Relaxed structures: Sc2NbVAl4Sb4

Biaxial strain was applied to Sc2NbVAl4Sb4 in the (010) plane. Positive strain is tensile. Indices refer to the conventional cell of the ordered crystal (C222). The atoms and the rest of the lattice relaxed, so that the only stress is the imposed one.

Sc2NbVAl4Sb4 (C222), -1.6% biaxial strain in the (010) plane, relaxed in PBEsol (VASP):
{"group": "C222", "cell": {"a": 8.968, "b": 9.445, "c": 5.236}, "sites": [["Al", "4e", 0.1743, 0, 0], ["Al", "4f", 0.1763, 0.5, 0.5], ["Nb", "2b", 0, 0.5, 0], ["Sb", "8l", 0.0857, 0.2454, 0.7472], ["Sc", "4k", 0.25, 0.25, 0.2477], ["V", "2d", 0, 0, 0.5]]}

Sc2NbVAl4Sb4 (C222), -0.8% biaxial strain in the (010) plane, relaxed in PBEsol (VASP):
{"group": "C222", "cell": {"a": 9.041, "b": 9.413, "c": 5.278}, "sites": [["Al", "4e", 0.1758, 0, 0], ["Al", "4f", 0.1769, 0.5, 0.5], ["Nb", "2b", 0, 0.5, 0], ["Sb", "8l", 0.0856, 0.2453, 0.7472], ["Sc", "4k", 0.25, 0.25, 0.2478], ["V", "2d", 0, 0, 0.5]]}

Sc2NbVAl4Sb4 (C222), +0.8% biaxial strain in the (010) plane, relaxed in PBEsol (VASP):
{"group": "C222", "cell": {"a": 9.187, "b": 9.355, "c": 5.364}, "sites": [["Al", "4e", 0.179, 0, 0], ["Al", "4f", 0.1778, 0.5, 0.5], ["Nb", "2b", 0, 0.5, 0], ["Sb", "8l", 0.0853, 0.245, 0.7474], ["Sc", "4k", 0.25, 0.25, 0.2481], ["V", "2d", 0, 0, 0.5]]}

Sc2NbVAl4Sb4 (C222), +1.6% biaxial strain in the (010) plane, relaxed in PBEsol (VASP):
{"group": "C222", "cell": {"a": 9.26, "b": 9.327, "c": 5.406}, "sites": [["Al", "4e", 0.1808, 0, 0], ["Al", "4f", 0.1783, 0.5, 0.5], ["Nb", "2b", 0, 0.5, 0], ["Sb", "8l", 0.0852, 0.2449, 0.7475], ["Sc", "4k", 0.25, 0.25, 0.2483], ["V", "2d", 0, 0, 0.5]]}

Sc2NbVAl4Sb4 (C222), +1.6% biaxial strain in the (010) plane, other dimensions held, relaxed in PBEsol (VASP):
{"group": "C222", "cell": {"a": 9.26, "b": 9.384, "c": 5.406}, "sites": [["Al", "4e", 0.1804, 0, 0], ["Al", "4f", 0.1781, 0.5, 0.5], ["Nb", "2b", 0, 0.5, 0], ["Sb", "8l", 0.0853, 0.245, 0.7475], ["Sc", "4k", 0.25, 0.25, 0.2482], ["V", "2d", 0, 0, 0.5]]}
